Relaxed structures: ZrB2

In ZrB2, one Zr atom in 8 was replaced by Co, Zn or Ir. All runs used one cell of 24 atoms, in which the atoms and the lattice relaxed.

Co substituting for Zr in ZrB2 (P6/mmm), 1 in 8, spin-polarized, relaxed in r2SCAN (our DFT code):
{"group": "P6/mmm", "cell": {"a": 6.272, "c": 7.101}, "sites": [["B", "4h", "1/3", "2/3", 0.2509], ["B", "12o", 0.1654, 0.3308, 0.2523], ["Co", "1b", 0, 0, 0.5], ["Zr", "1a", 0, 0, 0], ["Zr", "3f", 0, 0.5, 0], ["Zr", "3g", 0, 0.5, 0.5]]}

Co substituting for Zr in ZrB2 (P6/mmm), 1 in 8, spin-polarized, relaxed in PBEsol (VASP):
{"group": "P6/mmm", "cell": {"a": 6.262, "c": 6.959}, "sites": [["B", "4h", "1/3", "2/3", 0.2512], ["B", "12o", 0.1657, 0.3315, 0.2526], ["Co", "1b", 0, 0, 0.5], ["Zr", "1a", 0, 0, 0], ["Zr", "3f", 0, 0.5, 0], ["Zr", "3g", 0, 0.5, 0.5]]}

Co substituting for Zr in ZrB2 (P6/mmm), 1 in 8, spin-polarized, relaxed in LDA (our DFT code):
{"group": "P6/mmm", "cell": {"a": 6.215, "c": 6.908}, "sites": [["B", "4h", "1/3", "2/3", 0.2513], ["B", "12o", 0.1657, 0.3314, 0.2528], ["Co", "1b", 0, 0, 0.5], ["Zr", "1a", 0, 0, 0], ["Zr", "3f", 0, 0.5, 0], ["Zr", "3g", 0, 0.5, 0.5]]}

Co substituting for Zr in ZrB2 (P6/mmm), 1 in 8, spin-polarized, relaxed in r2SCAN+rVV10 (our DFT code):
{"group": "P6/mmm", "cell": {"a": 6.265, "c": 7.086}, "sites": [["B", "4h", "1/3", "2/3", 0.2509], ["B", "12o", 0.1654, 0.3308, 0.2524], ["Co", "1b", 0, 0, 0.5], ["Zr", "1a", 0, 0, 0], ["Zr", "3f", 0, 0.5, 0], ["Zr", "3g", 0, 0.5, 0.5]]}

Zn substituting for Zr in ZrB2 (P6/mmm), 1 in 8, relaxed in r2SCAN (our DFT code):
{"group": "P6/mmm", "cell": {"a": 6.283, "c": 7.154}, "sites": [["B", "4h", "1/3", "2/3", 0.2512], ["B", "12o", 0.1663, 0.3327, 0.2501], ["Zn", "1a", 0, 0, 0], ["Zr", "1b", 0, 0, 0.5], ["Zr", "3f", 0, 0.5, 0], ["Zr", "3g", 0, 0.5, 0.5]]}

Zn substituting for Zr in ZrB2 (P6/mmm), 1 in 8, relaxed in PBEsol (VASP):
{"group": "P6/mmm", "cell": {"a": 6.26, "c": 7.069}, "sites": [["B", "4h", "1/3", "2/3", 0.2509], ["B", "12o", 0.1664, 0.3329, 0.2505], ["Zn", "1a", 0, 0, 0], ["Zr", "1b", 0, 0, 0.5], ["Zr", "3f", 0, 0.5, 0], ["Zr", "3g", 0, 0.5, 0.5]]}

Zn substituting for Zr in ZrB2 (P6/mmm), 1 in 8, relaxed in LDA (our DFT code):
{"group": "P6/mmm", "cell": {"a": 6.212, "c": 7.024}, "sites": [["B", "4h", "1/3", "2/3", 0.2508], ["B", "12o", 0.1664, 0.3328, 0.2502], ["Zn", "1a", 0, 0, 0], ["Zr", "1b", 0, 0, 0.5], ["Zr", "3f", 0, 0.5, 0], ["Zr", "3g", 0, 0.5, 0.5]]}

Zn substituting for Zr in ZrB2 (P6/mmm), 1 in 8, relaxed in r2SCAN+rVV10 (our DFT code):
{"group": "P6/mmm", "cell": {"a": 6.276, "c": 7.14}, "sites": [["B", "4h", "1/3", "2/3", 0.2512], ["B", "12o", 0.1663, 0.3326, 0.2501], ["Zn", "1a", 0, 0, 0], ["Zr", "1b", 0, 0, 0.5], ["Zr", "3f", 0, 0.5, 0], ["Zr", "3g", 0, 0.5, 0.5]]}

Ir substituting for Zr in ZrB2 (P6/mmm), 1 in 8, relaxed in r2SCAN (our DFT code):
{"group": "P6/mmm", "cell": {"a": 6.295, "c": 7.061}, "sites": [["B", "4h", "1/3", "2/3", 0.2482], ["B", "12o", 0.1667, 0.3334, 0.2499], ["Ir", "1a", 0, 0, 0], ["Zr", "1b", 0, 0, 0.5], ["Zr", "3f", 0, 0.5, 0], ["Zr", "3g", 0, 0.5, 0.5]]}

Ir substituting for Zr in ZrB2 (P6/mmm), 1 in 8, relaxed in PBEsol (VASP):
{"group": "P6/mmm", "cell": {"a": 6.276, "c": 6.973}, "sites": [["B", "4h", "1/3", "2/3", 0.2482], ["B", "12o", 0.1668, 0.3336, 0.25], ["Ir", "1a", 0, 0, 0], ["Zr", "1b", 0, 0, 0.5], ["Zr", "3f", 0, 0.5, 0], ["Zr", "3g", 0, 0.5, 0.5]]}

Ir substituting for Zr in ZrB2 (P6/mmm), 1 in 8, relaxed in LDA (our DFT code):
{"group": "P6/mmm", "cell": {"a": 6.228, "c": 6.934}, "sites": [["B", "4h", "1/3", "2/3", 0.2481], ["B", "12o", 0.1668, 0.3336, 0.2499], ["Ir", "1a", 0, 0, 0], ["Zr", "1b", 0, 0, 0.5], ["Zr", "3f", 0, 0.5, 0], ["Zr", "3g", 0, 0.5, 0.5]]}

Ir substituting for Zr in ZrB2 (P6/mmm), 1 in 8, relaxed in r2SCAN+rVV10 (our DFT code):
{"group": "P6/mmm", "cell": {"a": 6.289, "c": 7.046}, "sites": [["B", "4h", "1/3", "2/3", 0.2482], ["B", "12o", 0.1667, 0.3334, 0.2499], ["Ir", "1a", 0, 0, 0], ["Zr", "1b", 0, 0, 0.5], ["Zr", "3f", 0, 0.5, 0], ["Zr", "3g", 0, 0.5, 0.5]]}
